Crystal record: Mg2CaSn2S5 (I4/mmm)

This crystal was modelled from Mg2PbSn2S5 (I4/mmm; itself made from PbSn4Te5 by substitution) by replacing Pb by Ca.

PBE: plane-wave DFT (VASP), gave the structure
SevenNet-0: machine-learned potential, relaxed for itself
SCAN: meta-GGA DFT (VASP), at the PBE geometry

Computing times, on virtual CPUs of a shared server
Method | k-points | One run
PBE (VASP) | 7×7×7 | 3.6 min on 2 CPUs
SCAN (VASP) | 7×7×7 | 9 min on 2 CPUs
SevenNet-0 | n/a | under 1 s on 1 CPU
One run is the wall time to compute the 10-atom cell from scratch, at fixed geometry with those k-points, plus any analysis of its bands, orbitals and charges, which differs between methods.

The formation energy's elemental references include the S8 molecule.

The crystal is tetragonal (I4/mmm). Its primitive cell in JSON:
{"lattice_angstrom": [[0.0, -3.9938, 0.0], [-3.9938, 0.0, 0.0], [1.9969, -1.9969, -13.8818]], "species": ["Mg", "Mg", "S", "S", "S", "S", "S", "Sn", "Sn", "Ca"], "fractional": [[0.797, 0.203, 0.4059], [0.203, 0.797, 0.5941], [0.1083, 0.8917, 0.7835], [0.5, 0.5, 0.0], [0.8917, 0.1083, 0.2165], [0.2939, 0.7061, 0.4121], [0.7061, 0.2939, 0.5879], [0.3941, 0.6059, 0.2117], [0.6059, 0.3941, 0.7883], [0.0, 0.0, 0.0]]}

Ca has 6 S at 2.82 to 3.01 Å; Mg has 6 S at 2.53 to 2.83 Å; Sn has 6 S at 2.78 to 2.94 Å.

At 0 K, SevenNet-0 finds it unstable, with imaginary vibration in a supercell of 40 atoms (down to 53i cm⁻¹).

Band gap (eV): PBE gives 0.00, SCAN gives 0.12
Formation energy (eV/atom): PBE gives −1.100, SevenNet-0 gives −1.089
Volume per atom (Å³): PBE gives 22.14, SevenNet-0 gives 22.41
Bulk modulus (GPa): SevenNet-0 gives 56

It has no band gap in PBE.